Crystal record: Na7BiO6 (R3)

Na7BiO6 was derived from Li7TaO6 (R3) by replacing Li by Na, then replacing Ta by Bi.

We optimised the atoms and lattice with plane-wave r2SCAN in our DFT code, keeping the symmetry. We then ran G0W0@r2SCAN (VASP) on the result. For comparison we relaxed it with PBEsol (our DFT code).

Computing times, on virtual CPUs of a shared AMD EPYC server
Method | k-points | One run
r2SCAN (our DFT code) | 5×5×5 | 59 s on 1 CPU
PBEsol (our DFT code) | 5×5×5 | 53 s on 1 CPU
r2SCAN+D3(BJ)-ATM (our DFT code) | 5×5×5 | 23 s on 1 CPU
TASK (VASP) | 5×5×5 | not given
HSE06 (VASP) | 3×3×3 | not given
DD-RSH-CAM (our DFT code) | 3×3×3 | 74 s on 1 CPU
G0W0@r2SCAN (VASP) | 3×3×3 | not given
evGW0@r2SCAN (VASP) | 3×3×3 | not given
G0W0+BSE (VASP) | 5×5×5 | not given
One run is the wall time to compute the 14-atom cell from scratch, at fixed geometry with those k-points, plus any analysis of its bands, orbitals and charges, which differs between methods. One run of DD-RSH-CAM (our DFT code) leaves out the run for its permittivity. The time of a method with +BSE in its name includes its semilocal bands and screening, but not the run whose gap it borrows.

The G0W0@r2SCAN gap is rough, as its basis and k-mesh aren't fully converged. Spin-orbit coupling is left out of the properties listed below, though the crystal holds Bi.

The crystal is trigonal (R3). Its primitive cell in extended XYZ format, in Å:
14
Lattice="3.2584 1.8812 5.1852 -3.2584 1.8812 5.1852 0 -3.7625 5.1852" pbc="T T T"
Na 0 0 15.552
Na 2.559 0.054 8.537
Na -1.233 -2.243 8.537
Na -1.326 2.189 8.537
Na -1.726 0.101 6.628
Na 0.95 1.444 6.628
Na 0.776 -1.545 6.628
O 0.897 -1.525 8.979
O -1.769 -0.015 8.979
O 0.872 1.539 8.979
O -1.101 -1.464 11.367
O -0.717 1.685 11.367
O 1.818 -0.221 11.367
Bi 0 0 10.178

At 0 K, r2SCAN finds no imaginary vibration at the zone centre.

Band gap (eV): r2SCAN gives 1.80, G0W0@r2SCAN gives 3.26, PBEsol gives 1.27
Formation energy (eV/atom): r2SCAN gives −1.431, PBEsol gives −1.311
Volume per atom (Å³): r2SCAN gives 13.62, PBEsol gives 13.77
Mean static permittivity: r2SCAN gives 8.6, PBEsol gives 9.5

In r2SCAN the gap is indirect; the valence edge is mainly O p; the conduction edge is mainly Na s and O p. The self-consistent evGW0@r2SCAN in the program VASP gives a band gap of 3.52 eV. The hybrid DD-RSH-CAM in our DFT code disagrees on the band gap, giving 4.59 eV. Excitons were added by the Bethe-Salpeter equation (G0W0+BSE, in VASP), on r2SCAN bands moved rigidly to the gap of G0W0@r2SCAN. In tests, such excitons' binding energies lay 10 to 90% above those of published calculations. The ions are held still. In a polar crystal their screening weakens the real binding, at times severalfold if it is well under 1 eV. Too narrow a borrowed gap puts the excitons too low by as much, and an index too high. In G0W0+BSE, the lowest direct exciton's binding energy is 1.32 eV and the lowest bright exciton's energy is 2.66 eV. The binding energy counts from the smallest direct gap, and that exciton is dark or weak.